Relaxed structures: Na3SbSe4

Hydrostatic pressure was applied to Na3SbSe4. The atoms and the lattice relaxed at each pressure.

Na3SbSe4 (I-43m), relaxed in PBEsol (VASP):
{"group": "I-43m", "cell": {"a": 7.398}, "sites": [["Na", "6b", 0, 0, 0.5], ["Sb", "2a", 0, 0, 0], ["Se", "8c", 0.1954, 0.1954, 0.1954]]}

Na3SbSe4 (I-43m), relaxed in LDA (SIESTA):
{"group": "I-43m", "cell": {"a": 7.303}, "sites": [["Na", "6b", 0, 0, 0.5], ["Sb", "2a", 0, 0, 0], ["Se", "8c", 0.1999, 0.1999, 0.1999]]}

Na3SbSe4 (I-43m), at 1.5 GPa, relaxed in PBEsol (VASP):
{"group": "I-43m", "cell": {"a": 7.258}, "sites": [["Na", "6b", 0, 0, 0.5], ["Sb", "2a", 0, 0, 0], ["Se", "8c", 0.1989, 0.1989, 0.1989]]}

Na3SbSe4 (I-43m), at 1.5 GPa, relaxed in LDA (SIESTA):
{"group": "I-43m", "cell": {"a": 7.189}, "sites": [["Na", "6b", 0, 0, 0.5], ["Sb", "2a", 0, 0, 0], ["Se", "8c", 0.2026, 0.2026, 0.2026]]}

Na3SbSe4 (I-43m), at 3 GPa, relaxed in PBEsol (VASP):
{"group": "I-43m", "cell": {"a": 7.149}, "sites": [["Na", "6b", 0, 0, 0.5], ["Sb", "2a", 0, 0, 0], ["Se", "8c", 0.2015, 0.2015, 0.2015]]}

Na3SbSe4 (I-43m), at 3 GPa, relaxed in LDA (SIESTA):
{"group": "I-43m", "cell": {"a": 7.097}, "sites": [["Na", "6b", 0, 0, 0.5], ["Sb", "2a", 0, 0, 0], ["Se", "8c", 0.2049, 0.2049, 0.2049]]}

Na3SbSe4 (I-43m), at 4.5 GPa, relaxed in PBEsol (VASP):
{"group": "I-43m", "cell": {"a": 7.062}, "sites": [["Na", "6b", 0, 0, 0.5], ["Sb", "2a", 0, 0, 0], ["Se", "8c", 0.2037, 0.2037, 0.2037]]}

Na3SbSe4 (I-43m), at 4.5 GPa, relaxed in LDA (SIESTA):
{"group": "I-43m", "cell": {"a": 7.019}, "sites": [["Na", "6b", 0, 0, 0.5], ["Sb", "2a", 0, 0, 0], ["Se", "8c", 0.2068, 0.2068, 0.2068]]}

Na3SbSe4 (I-43m), at 6 GPa, relaxed in PBEsol (VASP):
{"group": "I-43m", "cell": {"a": 6.989}, "sites": [["Na", "6b", 0, 0, 0.5], ["Sb", "2a", 0, 0, 0], ["Se", "8c", 0.2055, 0.2055, 0.2055]]}

Na3SbSe4 (I-43m), at 6 GPa, relaxed in LDA (SIESTA):
{"group": "I-43m", "cell": {"a": 6.952}, "sites": [["Na", "6b", 0, 0, 0.5], ["Sb", "2a", 0, 0, 0], ["Se", "8c", 0.2083, 0.2083, 0.2083]]}
